Relaxed structures: In2Ge2O7

In In2Ge2O7, one In atom in 8 was replaced by Co, Ni or Pt. All runs used one cell of 44 atoms, in which the atoms and the lattice relaxed.

Co substituting for In in In2Ge2O7 (Fd-3m), 1 in 8, spin-polarized, relaxed in HSE06:
{"group": "P2/m", "cell": {"a": 6.867, "b": 6.826, "c": 9.683, "beta": 90.08}, "sites": [["Co", "1g", 0.5, 0, 0.5], ["Ge", "1a", 0, 0, 0], ["Ge", "1d", 0.5, 0, 0], ["Ge", "1f", 0, 0.5, 0.5], ["Ge", "1h", 0.5, 0.5, 0.5], ["Ge", "4o", 0.2495, 0.2486, 0.2508], ["In", "1b", 0, 0.5, 0], ["In", "1c", 0, 0, 0.5], ["In", "1e", 0.5, 0.5, 0], ["In", "4o", 0.2543, 0.2478, 0.7472], ["O", "2m", 0.2499, 0, 0.9183], ["O", "2m", 0.2515, 0, 0.3301], ["O", "2m", 0.2624, 0, 0.6159], ["O", "2n", 0.2501, 0.5, 0.874], ["O", "2n", 0.2516, 0.5, 0.5788], ["O", "2n", 0.2523, 0.5, 0.1744], ["O", "4o", 0.0434, 0.2952, 0.3745], ["O", "4o", 0.0484, 0.204, 0.1243], ["O", "4o", 0.4518, 0.2911, 0.3781], ["O", "4o", 0.4533, 0.204, 0.1252]]}

Co substituting for In in In2Ge2O7 (Fd-3m), 1 in 8, spin-polarized, relaxed in PBEsol:
{"group": "P2/m", "cell": {"a": 6.886, "b": 6.869, "c": 9.724, "beta": 90.19}, "sites": [["Co", "1g", 0.5, 0, 0.5], ["Ge", "1a", 0, 0, 0], ["Ge", "1d", 0.5, 0, 0], ["Ge", "1f", 0, 0.5, 0.5], ["Ge", "1h", 0.5, 0.5, 0.5], ["Ge", "4o", 0.2502, 0.2489, 0.2508], ["In", "1b", 0, 0.5, 0], ["In", "1c", 0, 0, 0.5], ["In", "1e", 0.5, 0.5, 0], ["In", "4o", 0.2543, 0.2476, 0.747], ["O", "2m", 0.2499, 0, 0.918], ["O", "2m", 0.2549, 0, 0.3315], ["O", "2m", 0.264, 0, 0.6163], ["O", "2n", 0.2497, 0.5, 0.8735], ["O", "2n", 0.2506, 0.5, 0.5793], ["O", "2n", 0.2509, 0.5, 0.1726], ["O", "4o", 0.0433, 0.2937, 0.3747], ["O", "4o", 0.0473, 0.2041, 0.1247], ["O", "4o", 0.4537, 0.2929, 0.377], ["O", "4o", 0.4543, 0.2051, 0.125]]}

Co substituting for In in In2Ge2O7 (Fd-3m), 1 in 8, spin-polarized, relaxed in r2SCAN:
{"group": "P2/m", "cell": {"a": 6.88, "b": 6.845, "c": 9.704, "beta": 90.01}, "sites": [["Co", "1g", 0.5, 0, 0.5], ["Ge", "1a", 0, 0, 0], ["Ge", "1d", 0.5, 0, 0], ["Ge", "1f", 0, 0.5, 0.5], ["Ge", "1h", 0.5, 0.5, 0.5], ["Ge", "4o", 0.2492, 0.2486, 0.2506], ["In", "1b", 0, 0.5, 0], ["In", "1c", 0, 0, 0.5], ["In", "1e", 0.5, 0.5, 0], ["In", "4o", 0.2539, 0.2476, 0.7472], ["O", "2m", 0.2498, 0, 0.3292], ["O", "2m", 0.25, 0, 0.9189], ["O", "2m", 0.262, 0, 0.6159], ["O", "2n", 0.2502, 0.5, 0.8738], ["O", "2n", 0.2517, 0.5, 0.5788], ["O", "2n", 0.2521, 0.5, 0.174], ["O", "4o", 0.0436, 0.2957, 0.3745], ["O", "4o", 0.0478, 0.204, 0.1244], ["O", "4o", 0.4514, 0.2922, 0.3777], ["O", "4o", 0.4533, 0.2039, 0.1252]]}

Co substituting for In in In2Ge2O7 (Fd-3m), 1 in 8, spin-polarized, relaxed in r2SCAN+rVV10:
{"group": "P2/m", "cell": {"a": 6.864, "b": 6.829, "c": 9.681, "beta": 90.02}, "sites": [["Co", "1g", 0.5, 0, 0.5], ["Ge", "1a", 0, 0, 0], ["Ge", "1d", 0.5, 0, 0], ["Ge", "1f", 0, 0.5, 0.5], ["Ge", "1h", 0.5, 0.5, 0.5], ["Ge", "4o", 0.2492, 0.2486, 0.2507], ["In", "1b", 0, 0.5, 0], ["In", "1c", 0, 0, 0.5], ["In", "1e", 0.5, 0.5, 0], ["In", "4o", 0.2538, 0.2475, 0.7472], ["O", "2m", 0.2499, 0, 0.3295], ["O", "2m", 0.25, 0, 0.9188], ["O", "2m", 0.2622, 0, 0.6158], ["O", "2n", 0.2502, 0.5, 0.8738], ["O", "2n", 0.2516, 0.5, 0.579], ["O", "2n", 0.2521, 0.5, 0.1739], ["O", "4o", 0.0434, 0.2956, 0.3745], ["O", "4o", 0.0477, 0.2041, 0.1244], ["O", "4o", 0.4515, 0.2919, 0.3778], ["O", "4o", 0.4534, 0.204, 0.1253]]}

Ni substituting for In in In2Ge2O7 (Fd-3m), 1 in 8, spin-polarized, relaxed in HSE06:
{"group": "P2/m", "cell": {"a": 6.857, "b": 6.835, "c": 9.68, "beta": 90.19}, "sites": [["Ge", "1a", 0, 0, 0], ["Ge", "1d", 0.5, 0, 0], ["Ge", "1f", 0, 0.5, 0.5], ["Ge", "1h", 0.5, 0.5, 0.5], ["Ge", "4o", 0.2502, 0.2487, 0.2509], ["In", "1b", 0, 0.5, 0], ["In", "1c", 0, 0, 0.5], ["In", "1e", 0.5, 0.5, 0], ["In", "4o", 0.2539, 0.2474, 0.7469], ["Ni", "1g", 0.5, 0, 0.5], ["O", "2m", 0.2498, 0, 0.9187], ["O", "2m", 0.2555, 0, 0.332], ["O", "2m", 0.262, 0, 0.6172], ["O", "2n", 0.2495, 0.5, 0.8735], ["O", "2n", 0.2507, 0.5, 0.5777], ["O", "2n", 0.2522, 0.5, 0.1744], ["O", "4o", 0.0446, 0.2948, 0.3746], ["O", "4o", 0.0488, 0.2033, 0.1246], ["O", "4o", 0.4532, 0.204, 0.125], ["O", "4o", 0.4546, 0.2929, 0.3769]]}

Ni substituting for In in In2Ge2O7 (Fd-3m), 1 in 8, spin-polarized, relaxed in PBEsol:
{"group": "P2/m", "cell": {"a": 6.883, "b": 6.872, "c": 9.724, "beta": 90.11}, "sites": [["Ge", "1a", 0, 0, 0], ["Ge", "1d", 0.5, 0, 0], ["Ge", "1f", 0, 0.5, 0.5], ["Ge", "1h", 0.5, 0.5, 0.5], ["Ge", "4o", 0.25, 0.2489, 0.2507], ["In", "1b", 0, 0.5, 0], ["In", "1c", 0, 0, 0.5], ["In", "1e", 0.5, 0.5, 0], ["In", "4o", 0.254, 0.2471, 0.7466], ["Ni", "1g", 0.5, 0, 0.5], ["O", "2m", 0.2499, 0, 0.9182], ["O", "2m", 0.2537, 0, 0.3322], ["O", "2m", 0.2625, 0, 0.6167], ["O", "2n", 0.2497, 0.5, 0.8732], ["O", "2n", 0.2507, 0.5, 0.5785], ["O", "2n", 0.2517, 0.5, 0.1728], ["O", "4o", 0.0438, 0.2944, 0.3745], ["O", "4o", 0.0473, 0.2041, 0.1247], ["O", "4o", 0.4537, 0.2049, 0.1249], ["O", "4o", 0.4552, 0.2931, 0.3762]]}

Ni substituting for In in In2Ge2O7 (Fd-3m), 1 in 8, spin-polarized, relaxed in r2SCAN:
{"group": "P2/m", "cell": {"a": 6.868, "b": 6.857, "c": 9.702, "beta": 90.11}, "sites": [["Ge", "1a", 0, 0, 0], ["Ge", "1d", 0.5, 0, 0], ["Ge", "1f", 0, 0.5, 0.5], ["Ge", "1h", 0.5, 0.5, 0.5], ["Ge", "4o", 0.2499, 0.249, 0.2506], ["In", "1b", 0, 0.5, 0], ["In", "1c", 0, 0, 0.5], ["In", "1e", 0.5, 0.5, 0], ["In", "4o", 0.2538, 0.2472, 0.7467], ["Ni", "1g", 0.5, 0, 0.5], ["O", "2m", 0.2499, 0, 0.9193], ["O", "2m", 0.2541, 0, 0.3309], ["O", "2m", 0.2616, 0, 0.6173], ["O", "2n", 0.2497, 0.5, 0.8733], ["O", "2n", 0.2507, 0.5, 0.5777], ["O", "2n", 0.2517, 0.5, 0.1736], ["O", "4o", 0.0449, 0.2953, 0.3746], ["O", "4o", 0.0482, 0.2031, 0.1247], ["O", "4o", 0.453, 0.2039, 0.125], ["O", "4o", 0.454, 0.2944, 0.3762]]}

Ni substituting for In in In2Ge2O7 (Fd-3m), 1 in 8, spin-polarized, relaxed in r2SCAN+rVV10:
{"group": "P2/m", "cell": {"a": 6.852, "b": 6.84, "c": 9.679, "beta": 90.13}, "sites": [["Ge", "1a", 0, 0, 0], ["Ge", "1d", 0.5, 0, 0], ["Ge", "1f", 0, 0.5, 0.5], ["Ge", "1h", 0.5, 0.5, 0.5], ["Ge", "4o", 0.25, 0.2489, 0.2506], ["In", "1b", 0, 0.5, 0], ["In", "1c", 0, 0, 0.5], ["In", "1e", 0.5, 0.5, 0], ["In", "4o", 0.2537, 0.2472, 0.7467], ["Ni", "1g", 0.5, 0, 0.5], ["O", "2m", 0.2499, 0, 0.9192], ["O", "2m", 0.2544, 0, 0.3312], ["O", "2m", 0.2618, 0, 0.6171], ["O", "2n", 0.2496, 0.5, 0.8732], ["O", "2n", 0.2506, 0.5, 0.5778], ["O", "2n", 0.2517, 0.5, 0.1736], ["O", "4o", 0.0448, 0.2951, 0.3746], ["O", "4o", 0.0481, 0.2033, 0.1248], ["O", "4o", 0.4531, 0.2041, 0.125], ["O", "4o", 0.4542, 0.2941, 0.3764]]}

Pt substituting for In in In2Ge2O7 (Fd-3m), 1 in 8, spin-polarized, relaxed in HSE06:
44
Lattice="0.0368 -4.8079 -4.8468 -0.0572 -4.8769 4.9136 -9.705 -0.0224 0.0947" pbc="T T T"
O -4.793 -4.847 -4.68
O -7.746 -4.973 -4.606
In -6.082 -6.048 -3.484
O -0.18 -4.628 -2.958
O -2.647 -5.119 -2.579
O -7.241 -7.31 -2.254
O -4.32 -7.4 -2.202
O -7.433 -4.426 -2.196
O -5.256 -2.544 -2.178
O -5.143 -5.142 -1.669
In -1.282 -3.6 -1.247
In -8.494 -6.06 -1.098
Ge -3.641 -6.048 -1.146
In -6.001 -8.496 -1.044
Ge -6.152 -3.746 -0.991
O -2.14 -6.955 -0.622
O -7.452 -2.565 -0.305
O -0.21 -1.874 -0.221
O -2.963 -4.697 -0.09
O -9.555 -7.693 -0.001
O -0.042 -4.787 -0.037
O -4.636 -6.977 0.288
O -6.908 -4.983 0.276
O -5.065 -2.957 0.293
O -2.595 -2.287 0.44
O -7.103 -7.469 0.667
Ge -1.295 -1.094 1.088
In -1.201 -6.048 1.192
Pt -3.67 -8.487 1.311
In -8.512 -3.656 1.325
Ge -3.66 -3.644 1.278
Ge -8.522 -8.498 1.359
Ge -6.024 -6.195 1.467
O -4.725 -5.002 2.116
O -2.254 -4.332 2.263
O -0.412 -2.306 2.28
O -2.49 -7.249 2.389
O -9.242 -7.146 2.41
O -7.109 -5.414 2.776
O -9.573 -4.746 2.956
Ge -1.168 -3.543 3.546
In -3.688 -6.083 3.735
Ge -8.541 -6.094 3.782
O -2.064 -4.745 4.734

Pt substituting for In in In2Ge2O7 (Fd-3m), 1 in 8, spin-polarized, relaxed in PBEsol:
44
Lattice="0.0337 -4.8335 -4.8756 -0.06 -4.8896 4.9295 -9.7463 -0.0282 0.0944" pbc="T T T"
O -7.751 -4.978 -4.66
O -4.805 -4.874 -4.702
In -6.092 -6.089 -3.499
O -0.153 -4.683 -2.957
O -2.649 -5.126 -2.584
O -7.28 -7.346 -2.276
O -7.448 -4.452 -2.227
O -5.271 -2.556 -2.215
O -5.164 -5.163 -1.68
In -1.269 -3.603 -1.267
Ge -3.661 -6.076 -1.159
In -6.053 -8.55 -1.051
In -8.534 -6.09 -1.112
Ge -6.174 -3.755 -1.01
O -2.157 -6.989 -0.639
O -7.468 -2.565 -0.305
O -0.191 -1.889 -0.199
O -2.958 -4.738 -0.072
O -9.619 -7.728 0.003
O -0.041 -4.806 -0.042
O -4.672 -7.026 0.265
O -6.943 -4.984 0.26
O -5.062 -2.946 0.258
O -2.587 -2.313 0.436
O -7.169 -7.469 0.638
Ge -1.296 -1.107 1.11
In -1.229 -6.063 1.18
Pt -3.691 -8.521 1.305
In -8.551 -3.673 1.326
Ge -3.677 -3.659 1.278
Ge -8.564 -8.535 1.353
Ge -6.059 -6.211 1.447
O -4.768 -5.006 2.121
O -2.293 -4.372 2.299
O -0.412 -2.335 2.297
O -2.516 -7.279 2.384
O -9.316 -7.203 2.436
O -4.397 -2.58 2.629
O -7.163 -5.43 2.756
O -9.633 -4.782 2.956
Ge -1.181 -3.564 3.566
In -3.707 -6.104 3.743
Ge -8.581 -6.118 3.79
O -2.084 -4.763 4.772

Pt substituting for In in In2Ge2O7 (Fd-3m), 1 in 8, spin-polarized, relaxed in r2SCAN:
44
Lattice="0.0384 -4.8239 -4.864 -0.0596 -4.8815 4.9195 -9.7273 -0.0231 0.0987" pbc="T T T"
O -4.801 -4.869 -4.699
O -7.747 -4.967 -4.642
In -6.079 -6.075 -3.491
O -0.155 -4.668 -2.962
O -2.635 -5.134 -2.577
O -7.261 -7.326 -2.267
O -7.434 -4.434 -2.215
O -5.278 -2.537 -2.196
O -5.142 -5.14 -1.677
In -1.266 -3.601 -1.261
Ge -3.65 -6.063 -1.154
In -8.513 -6.074 -1.105
In -6.033 -8.524 -1.047
Ge -6.16 -3.745 -1.005
O -2.158 -6.986 -0.631
O -7.45 -2.557 -0.308
O -0.186 -1.887 -0.197
O -2.958 -4.727 -0.074
O -9.593 -7.715 0.006
O -0.039 -4.799 -0.041
O -4.664 -6.992 0.269
O -6.919 -4.977 0.26
O -5.054 -2.955 0.267
O -2.584 -2.305 0.443
O -7.145 -7.458 0.654
Ge -1.291 -1.108 1.103
In -1.221 -6.051 1.183
Pt -3.68 -8.504 1.306
In -8.533 -3.662 1.327
Ge -3.669 -3.651 1.278
Ge -8.543 -8.515 1.355
Ge -6.047 -6.194 1.453
O -4.754 -4.997 2.113
O -2.284 -4.347 2.289
O -0.419 -2.325 2.296
O -2.499 -7.257 2.391
O -9.28 -7.182 2.433
O -4.38 -2.575 2.63
O -7.152 -5.415 2.753
O -9.615 -4.768 2.962
Ge -1.178 -3.557 3.561
In -3.699 -6.092 3.738
Ge -8.562 -6.103 3.787
O -2.06 -4.765 4.752

Pt substituting for In in In2Ge2O7 (Fd-3m), 1 in 8, spin-polarized, relaxed in r2SCAN+rVV10:
44
Lattice="0.0364 -4.8147 -4.8539 -0.0573 -4.8678 4.9048 -9.7028 -0.0227 0.0943" pbc="T T T"
O -4.79 -4.858 -4.693
O -7.728 -4.959 -4.635
In -6.069 -6.058 -3.492
O -0.155 -4.659 -2.951
O -2.631 -5.127 -2.573
O -7.245 -7.309 -2.269
O -7.415 -4.423 -2.216
O -5.264 -2.532 -2.198
O -5.13 -5.129 -1.68
In -1.267 -3.595 -1.255
Ge -3.641 -6.049 -1.155
In -6.015 -8.503 -1.056
In -8.492 -6.06 -1.108
Ge -6.143 -3.735 -1.009
O -2.152 -6.969 -0.631
O -7.431 -2.55 -0.312
O -0.185 -1.884 -0.195
O -2.949 -4.712 -0.08
O -9.569 -7.698 0
O -0.037 -4.789 -0.041
O -4.651 -6.971 0.263
O -6.902 -4.963 0.253
O -5.039 -2.942 0.259
O -2.576 -2.3 0.442
O -7.127 -7.439 0.64
Ge -1.287 -1.106 1.103
In -1.213 -6.04 1.181
Ge -8.521 -8.494 1.344
Pt -3.67 -8.483 1.297
In -8.511 -3.653 1.319
Ge -3.659 -3.642 1.272
Ge -6.032 -6.177 1.44
O -4.742 -4.983 2.101
O -2.279 -4.341 2.284
O -0.417 -2.321 2.29
O -9.257 -7.162 2.418
O -2.492 -7.24 2.383
O -4.369 -2.571 2.623
O -7.133 -5.399 2.738
O -9.59 -4.756 2.95
Ge -1.175 -3.549 3.552
In -3.688 -6.076 3.724
Ge -8.539 -6.087 3.771
O -2.054 -4.752 4.741
